ScCo3B (Pm-3m)

This crystal was built from ZrRh3B (Pm-3m) by replacing Rh by Co, then replacing Zr by Sc.

r2SCAN: meta-GGA DFT (our DFT code), gave the structure
HSE06: hybrid DFT (our DFT code), relaxed for itself
PBEsol: plane-wave DFT (our DFT code), relaxed for itself
MACE-MPA-0: machine-learned potential, relaxed for itself

Computing times, on virtual CPUs of a shared AMD EPYC server
Method | k-points | One run
r2SCAN (our DFT code) | 9×9×9 | 28 s on 1 CPU
r2SCAN (GPAW) | 9×9×9 | not given
PBEsol (our DFT code) | 9×9×9 | 21 s on 1 CPU
r2SCAN+SOC (VASP) | 9×9×9 | not given
rSCAN (GPAW) | 9×9×9 | not given
HSE06 (our DFT code) | 7×7×7 | 33 s on 4 CPUs
HISS (our DFT code) | 7×7×7 | 31 s on 4 CPUs
RPA@PBEsol (VASP) | n/a | not given
MACE-MPA-0 | n/a | under 1 s on 1 CPU
PBEsol+DMFT (w2dynamics) | 18×18×18 | not given
One run is the wall time to compute the 5-atom cell from scratch, at fixed geometry with those k-points, plus any analysis of its bands, orbitals and charges, which differs between methods. The RPA's time for a cell covers about twenty starts of its program, on the primitive cell and several k-meshes, which count as one run. DMFT's k-points and times are for primitive cells, which can have fewer atoms, and one run covers its bands and all the iterations of its loop.

r2SCAN tends to overstate a metal's moments. HSE06 tends to make a metal's bands too wide and its moments too large, so a GGA is often nearer to measurement. The density of states is a broadened average over interpolated bands, and can be 20% or more from the value at the Fermi level itself. The spins were started parallel, and another order may lie lower.

Property | Method and value
Formation energy (eV/atom) | r2SCAN gives −0.292, PBEsol gives −0.420, MACE-MPA-0 gives −0.366
Spin moment per atom (μB) | r2SCAN gives 0.22, HSE06 gives 0.99, PBEsol gives 0.20
Volume per atom (Å³) | r2SCAN gives 11.21, PBEsol gives 11.05, MACE-MPA-0 gives 11.61
Bulk modulus (GPa) | PBEsol gives 204, MACE-MPA-0 gives 173
Density of states at E_F (states/eV per atom) | r2SCAN gives 0.43, HSE06 gives 0.52, PBEsol gives 0.47
Shear modulus (GPa) | PBEsol gives 111, MACE-MPA-0 gives 83

It has no band gap in r2SCAN, and the states at the Fermi level are mainly Co d. It has none in HSE06 or HISS either. All-electron LDA in the program Elk disagrees on the density of states at E_F, giving 0.73 states/eV per atom. Dynamical mean-field theory (PBEsol+DMFT in w2dynamics; U = 7.3 eV and J = 0.88 eV on Co d) describes the paramagnet at 600 K. Such results depend on U and J. The paramagnet is a Fermi liquid. It has a mass enhancement of 1.7 and no large unscreened d moment.

At 0 K, r2SCAN finds no imaginary vibration at the zone centre, though HSE06 finds it unstable against strain. The RPA's numerical error is about 5 meV per atom in a crystal with a clear gap and 15 in one without (40 in a magnetic metal), or at times three times that, so it doesn't resolve smaller differences. Its formation energies count from magnetic elements whose own energies can be 0.1 to 0.2 eV per atom off. In RPA@PBEsol (VASP), at the r2SCAN geometry and so with some strain energy, this crystal's formation energy from the elements is −0.299 eV/atom.

The crystal is cubic (Pm-3m). Its primitive cell in extended XYZ format, in Å:
5
Lattice="3.8266 0 0 0 3.8266 0 0 0 3.8266" pbc="T T T"
B 1.913 1.913 1.913
Sc 0 0 0
Co 0 1.913 1.913
Co 1.913 0 1.913
Co 1.913 1.913 0